Computed properties of TaNbW2 (Fm-3m)

The starting structure is a calculated one from the Alexandria database (agm002225809).

Our DFT code relaxed the cell in r2SCAN, with our DFT code's soft PAW datasets, plane waves to 500 eV, Gaussian smearing of 0.1 eV. A copy was also relaxed with the hybrid HSE06 (our DFT code).

Computing times, on virtual CPUs of a shared AMD EPYC server
Method | k-points | One run
r2SCAN (our DFT code) | 9×9×9 | 17 s on 1 CPU
mBEEF (VASP) | 9×9×9 | not given
rSCAN (GPAW) | 9×9×9 | not given
HISS (our DFT code) | 7×7×7 | 28 s on 2 CPUs
HSE06 (our DFT code) | 7×7×7 | 27 s on 2 CPUs
PBEsol+DMFT (w2dynamics) | 16×16×16 | not given
One run is the wall time to compute the 4-atom cell from scratch, at fixed geometry with those k-points, plus any analysis of its bands, orbitals and charges, which differs between methods. DMFT's k-points and times are for primitive cells, which can have fewer atoms, and one run covers its bands and all the iterations of its loop.

The plasma energy is the unscreened one, from the bands' slopes on the Fermi surface, which was sampled on a fine grid of its own, and not on the k-mesh. It is not the plasmon's energy, which is shifted by transitions between bands. Among metals that have been measured, Drude fits to optical data mostly come within 10% of such values for simple and noble metals. They are up to about 40% lower for transition metals and their compounds, and lower still for strongly correlated ones. Spin-orbit coupling can matter with Ta and W: in tests on metals with 5d elements, it lowered the plasma energy by 5% typically and 17% at most. The resistivity is only the part that phonons cause in a perfect, ordered crystal, by the Boltzmann equation with harmonic phonons and no thermal expansion. ABINIT's is scaled to our DFT code's PBEsol plasma energy. In tests, half of 74 compounds measured 1.1 to 2 times r2SCAN's value, or 1.2 to 2.1 times PBEsol's, in part from their defects. A quarter measured more, carbides often several times as much, and a few about a third less than was computed. Spin-orbit coupling is left out, and can matter with Ta or W: in tests with Ta, W, Re, Ir and Pt, leaving it out put the resistivity 4 to 36% low. HSE06 tends to make a metal's bands too wide and its moments too large, so a GGA is often nearer to measurement.

The crystal is cubic (Fm-3m). Its primitive cell in POSCAR format:
TaNbW2
1.0
0 3.2268 3.2268
3.2268 0 3.2268
3.2268 3.2268 0
Nb Ta W
1 1 2
Direct
0.5 0.5 0.5
0 0 0
0.25 0.25 0.25
0.75 0.75 0.75

Formation energy (eV/atom): r2SCAN gives −0.062, HSE06 gives −0.067
Volume per atom (Å³): r2SCAN gives 16.80, HSE06 gives 16.66
Resistivity from phonons at 300 K (mean over directions), in μΩ cm: r2SCAN gives 6.28
Drude plasma energy (mean over directions), in eV: r2SCAN gives 8.05

It has no band gap in r2SCAN. It has none in HISS or HSE06 either. PBEsol in our DFT code disagrees on the resistivity from phonons at 300 K (mean over directions), giving 4.65 μΩ cm. Dynamical mean-field theory (PBEsol+DMFT in w2dynamics; U = 3 eV and J = 0.48 eV on Nb d) describes the paramagnet at 600 K. Such results depend on U and J. The paramagnet is a Fermi liquid. It has a mass enhancement of 1.0 and no large unscreened d moment.

At 0 K, r2SCAN finds no imaginary vibration in a supercell of 256 atoms.